Relaxed structures: IrAsTe

Films of IrAsTe with (001) faces were cut to different thicknesses. Each has the bulk's composition, and bare surfaces. Indices refer to the conventional cell of the ordered crystal (P21/c). The in-plane lattice was held at the bulk's, and all atoms relaxed.

IrAsTe (P21/c), relaxed in PBEsol:
{"group": "P2_1/c", "cell": {"a": 6.39, "b": 6.17, "c": 6.373, "beta": 103.94}, "sites": [["As", "4e", 0.1332, 0.1315, 0.8655], ["Ir", "4e", 0.2362, 0.0131, 0.2463], ["Te", "4e", 0.349, 0.6244, 0.1516]]}

The (001) surface of IrAsTe (P21/c), 6.2 Å film, relaxed in r2SCAN:
12
Lattice="6.4345 0 0 0 6.2038 0 0 0 17.5212" pbc="T T F"
Te 4.767 0.756 6.662
As 1.358 2.171 6.741
Ir 2.346 0.129 7.515
Te 3.261 3.905 7.521
Ir 5.742 3.04 7.582
As 0.114 5.316 7.814
As 2.977 0.888 9.708
Ir 3.784 3.164 9.94
Te 6.265 2.299 10
Ir 0.745 6.075 10.006
As 1.733 4.033 10.78
Te 4.759 5.447 10.859

The (001) surface of IrAsTe (P21/c), 6.2 Å film, relaxed in PBEsol:
12
Lattice="6.3903 0 0 0 6.1697 0 0 0 17.5212" pbc="T T F"
Te 4.703 0.755 6.68
As 1.31 2.145 6.744
Ir 2.303 0.125 7.525
Te 3.205 3.884 7.523
Ir 5.665 3.023 7.6
As 0.083 5.28 7.822
As 2.987 0.889 9.699
Ir 3.795 3.147 9.921
Te 6.255 2.286 9.998
Ir 0.767 6.045 9.997
As 1.76 4.024 10.777
Te 4.757 5.415 10.841

The (001) surface of IrAsTe (P21/c), 9.3 Å film, relaxed in r2SCAN:
18
Lattice="6.4345 0 0 0 6.2038 0 0 0 20.6141" pbc="T T F"
Te 5.02 0.779 6.585
As 1.665 2.236 6.643
Ir 2.595 0.135 7.395
Ir 5.996 3.107 7.36
Te 3.466 3.883 7.713
As 0.353 5.397 7.875
As 2.581 0.846 9.65
Te 5.933 2.324 9.735
Ir 3.474 3.043 10.316
Ir 0.39 6.145 10.298
Te 4.365 5.426 10.879
As 1.283 3.948 10.964
As 3.51 2.295 12.739
Te 0.398 0.781 12.901
Ir 1.269 3.236 13.219
Ir 4.302 0.005 13.254
Te 5.278 3.881 14.029
As 2.199 5.338 13.971

The (001) surface of IrAsTe (P21/c), 9.3 Å film, relaxed in PBEsol:
18
Lattice="6.3903 0 0 0 6.1697 0 0 0 20.6141" pbc="T T F"
Te 4.974 0.782 6.607
As 1.637 2.21 6.662
Ir 2.575 0.129 7.405
Ir 5.94 3.095 7.374
Te 3.438 3.864 7.725
As 0.348 5.36 7.888
As 2.56 0.854 9.652
Te 5.892 2.31 9.745
Ir 3.451 3.027 10.312
Ir 0.386 6.112 10.302
Te 4.335 5.395 10.869
As 1.277 3.939 10.962
As 3.489 2.275 12.726
Te 0.399 0.779 12.889
Ir 4.287 0.01 13.24
Ir 1.263 3.214 13.209
Te 5.254 3.866 14.007
As 2.2 5.295 13.952

The (001) surface of IrAsTe (P21/c), 12.4 Å film, relaxed in r2SCAN:
24
Lattice="6.4345 0 0 0 6.2038 0 0 0 23.7069" pbc="T T F"
Te 5.008 0.765 6.582
As 1.66 2.235 6.642
Ir 5.984 3.097 7.347
Ir 2.581 0.121 7.381
Te 3.453 3.87 7.73
As 0.339 5.386 7.863
As 2.564 0.826 9.634
Te 5.919 2.322 9.722
Ir 3.449 3.024 10.326
Ir 0.384 6.132 10.28
Te 4.315 5.43 10.9
As 1.233 3.912 10.994
As 3.403 2.292 12.713
Te 0.321 0.773 12.807
Ir 4.252 0.072 13.427
Ir 1.187 3.18 13.381
Te 5.152 3.882 13.985
As 2.073 5.378 14.073
As 4.298 0.818 15.844
Te 1.184 2.334 15.977
Ir 2.055 6.083 16.326
Ir 5.087 3.107 16.359
As 2.977 3.969 17.065
Te 6.063 5.439 17.125

The (001) surface of IrAsTe (P21/c), 12.4 Å film, relaxed in PBEsol:
24
Lattice="6.3903 0 0 0 6.1697 0 0 0 23.7069" pbc="T T F"
Te 4.974 0.766 6.613
As 1.647 2.211 6.672
Ir 2.574 0.115 7.399
Ir 5.943 3.084 7.365
Te 3.441 3.851 7.755
As 0.345 5.349 7.881
As 2.55 0.834 9.644
Te 5.884 2.304 9.735
Ir 3.434 3.009 10.331
Ir 0.387 6.095 10.291
Te 4.296 5.4 10.906
As 1.235 3.898 11.005
As 3.37 2.272 12.702
Te 0.309 0.769 12.8
Ir 4.217 0.075 13.416
Ir 1.171 3.16 13.376
Te 5.111 3.866 13.972
As 2.055 5.336 14.063
As 4.259 0.821 15.826
Te 1.164 2.318 15.952
Ir 5.052 3.085 16.341
Ir 2.03 6.055 16.307
As 2.957 3.958 17.035
Te 6.021 5.404 17.093

The (001) surface of IrAsTe (P21/c), 15.5 Å film, relaxed in r2SCAN:
30
Lattice="6.4345 0 0 0 6.2038 0 0 0 26.7997" pbc="T T F"
Te 4.996 0.772 6.577
As 1.647 2.242 6.635
Ir 5.972 3.104 7.343
Ir 2.569 0.128 7.376
Te 3.441 3.878 7.719
As 0.326 5.392 7.856
As 2.552 0.832 9.628
Te 5.906 2.329 9.717
Ir 3.436 3.03 10.316
Ir 0.371 6.138 10.274
Te 4.302 5.435 10.902
As 1.219 3.922 10.988
As 3.382 2.303 12.694
Te 0.309 0.773 12.798
Ir 4.229 0.085 13.43
Ir 1.18 3.187 13.37
Te 5.101 3.875 14.002
As 2.027 5.405 14.105
As 4.19 0.82 15.812
Te 1.107 2.333 15.898
Ir 5.038 3.036 16.526
Ir 1.974 6.132 16.484
Te 5.938 5.431 17.083
As 2.857 3.934 17.172
As 5.084 2.29 18.944
Te 1.969 0.776 19.08
Ir 2.84 3.23 19.424
Ir 5.871 0.002 19.456
Te 0.413 3.874 20.223
As 3.762 5.344 20.164

The (001) surface of IrAsTe (P21/c), 15.5 Å film, relaxed in PBEsol:
30
Lattice="6.3903 0 0 0 6.1697 0 0 0 26.7997" pbc="T T F"
Te 4.971 0.773 6.617
As 1.643 2.219 6.672
Ir 2.57 0.121 7.401
Ir 5.939 3.091 7.369
Te 3.437 3.859 7.752
As 0.341 5.355 7.882
As 2.547 0.839 9.645
Te 5.88 2.313 9.737
Ir 3.429 3.015 10.329
Ir 0.384 6.101 10.291
Te 4.292 5.404 10.916
As 1.229 3.909 11.008
As 3.356 2.283 12.69
Te 0.304 0.772 12.798
Ir 4.202 0.087 13.426
Ir 1.17 3.171 13.374
Te 5.068 3.856 14.002
As 2.016 5.368 14.109
As 4.143 0.824 15.792
Te 1.08 2.319 15.884
Ir 4.988 3.016 16.508
Ir 1.943 6.1 16.471
Te 5.882 5.397 17.062
As 2.825 3.924 17.155
As 5.031 2.27 18.918
Te 1.935 0.774 19.048
Ir 5.823 0.006 19.431
Ir 2.802 3.206 19.398
As 3.729 5.304 20.127
Te 0.401 3.858 20.183
